Computed properties of Ni3AgCu2Sn2 (Cmmm)

The starting structure is that of Ni2CuSn (Fm-3m), with 1/4 of the Ni replaced by Ag in one ordered arrangement.

Method
PBE: plane-wave DFT, gave the structure
MACE-MPA-0: machine-learned potential, relaxed for itself

Computing times, on virtual CPUs of a shared Intel Xeon (Granite Rapids) server
Method | k-points | One run
PBE | 4×4×7 | 1.7 min on 2 CPUs
r2SCAN | 4×4×7 | 90 s on 2 CPUs
MACE-MPA-0 | n/a | under 1 s on 1 CPU
One run is the wall time to compute the 16-atom cell from scratch, at fixed geometry with those k-points, plus any analysis of its bands, orbitals and charges, which differs between methods.

The density of states is a broadened average over interpolated bands, and can be 20% or more from the value at the Fermi level itself. PBE: This metal's shear constants change too much with the k-mesh or smearing to give. The properties listed below are for a state with no moment on Ni.

Structure
data_Ni3AgCu2Sn2
_symmetry_space_group_name_H-M 'Cmmm'
_symmetry_Int_Tables_number 65
_cell_length_a 7.944
_cell_length_b 14.663
_cell_length_c 3.978
_cell_angle_alpha 90
_cell_angle_beta 90
_cell_angle_gamma 90
loop_
_atom_site_label
_atom_site_fract_x
_atom_site_fract_y
_atom_site_fract_z
Ni1 0 0.373 0
Ni2 0.2491 0.1232 0.5
Cu1 0.25 0.25 0
Cu2 0 0 0.5
Cu3 0 0.5 0.5
Ag1 0 0.1243 0
Sn1 0.2701 0 0
Sn2 0 0.261 0.5

Stability
At 0 K, PBE finds no imaginary vibration at the zone centre.

Properties
Method | Formation energy (eV/atom) | Bulk modulus (GPa) | Density of states within 0.4 eV of E_F (states/eV per atom)
PBE | −0.031 | 130 | 0.51
MACE-MPA-0 | −0.056 | 125 | n/a